PbGeC14 (Imm2)

This crystal was built from SiC7 (Amm2; itself made from C by substitution) by replacing 50% of the Si by Ge in an ordered pattern, then replacing Si by Pb.

PBE: plane-wave DFT (VASP), gave the structure
PET-MAD-S 1.6: machine-learned potential, relaxed for itself

Computing times, on virtual CPUs of a shared server
Method | k-points | One run
PBE (VASP) | 8×8×8 | 2.8 min on 6 CPUs
PET-MAD-S 1.6 | n/a | under 1 s on 1 CPU
One run is the wall time to compute the 16-atom cell from scratch, at fixed geometry with those k-points, plus any analysis of its bands, orbitals and charges, which differs between methods.

A machine-learned potential finds that this structure, once disturbed, distorts and gains at least 582 meV per atom. The density of states is a broadened average over interpolated bands, and can be 20% or more from the value at the Fermi level itself. The formation energy's elemental references include diamond-cubic C.

data_PbGeC14
_symmetry_space_group_name_H-M 'Imm2'
_symmetry_Int_Tables_number 44
_cell_length_a 5.35
_cell_length_b 6.038
_cell_length_c 8.136
_cell_angle_alpha 90
_cell_angle_beta 90
_cell_angle_gamma 90
loop_
_atom_site_label
_atom_site_fract_x
_atom_site_fract_y
_atom_site_fract_z
C1 0 0.2846 0.7437
C2 0 0.1961 0.2366
C3 0 0 0.3688
C4 0.5 0 0.3721
C5 0.2454 0 0.0389
C6 0.2506 0.2068 0.1355
C7 0.2507 0 0.4824
Ge1 0 0 0.8686
Pb1 0 0.5 0.3451

Property | Method and value
Formation energy (eV/atom) | PBE gives 1.157, PET-MAD-S 1.6 gives 1.203
Volume per atom (Å³) | PBE gives 8.21, PET-MAD-S 1.6 gives 7.98
Density of states within 0.4 eV of E_F (states/eV per atom) | PBE gives 0.13

It has no band gap in PBE, and the states at the Fermi level are mainly C p. The tight-binding model GFN1-xTB has no result, as it relaxes the crystal to another structure.

At 0 K, PET-MAD-S 1.6 finds it unstable against strain. In PBE it is unstable against its elements.